Relaxed structures: Ba2ZrTiO6

In Ba2ZrTiO6 at 8 GPa, every Zr atom was replaced by Hf or Pb. Each began in the structure of Ba2ZrTiO6, and the atoms and the lattice relaxed at 8 GPa within its symmetry.

Ba2ZrTiO6 (P4/mmm), at 8 GPa, relaxed in PBEsol (Quantum ESPRESSO):
{"group": "P4/mmm", "cell": {"a": 4.036, "c": 8.006}, "sites": [["Ba", "2h", 0.5, 0.5, 0.2403], ["O", "2e", 0, 0.5, 0.5], ["O", "2f", 0, 0.5, 0], ["O", "2g", 0, 0, 0.2386], ["Ti", "1a", 0, 0, 0], ["Zr", "1b", 0, 0, 0.5]]}

Ba2HfTiO6 (P4/mmm), at 8 GPa, relaxed in PBEsol (Quantum ESPRESSO):
{"group": "P4/mmm", "cell": {"a": 4.019, "c": 7.977}, "sites": [["Ba", "2h", 0.5, 0.5, 0.2413], ["Hf", "1b", 0, 0, 0.5], ["O", "2e", 0, 0.5, 0.5], ["O", "2f", 0, 0.5, 0], ["O", "2g", 0, 0, 0.2403], ["Ti", "1a", 0, 0, 0]]}

Ba2PbTiO6 (P4/mmm), at 8 GPa, relaxed in PBEsol (Quantum ESPRESSO):
{"group": "P4/mmm", "cell": {"a": 4.077, "c": 8.095}, "sites": [["Ba", "2h", 0.5, 0.5, 0.2375], ["O", "2e", 0, 0.5, 0.5], ["O", "2f", 0, 0.5, 0], ["O", "2g", 0, 0, 0.2326], ["Pb", "1b", 0, 0, 0.5], ["Ti", "1a", 0, 0, 0]]}
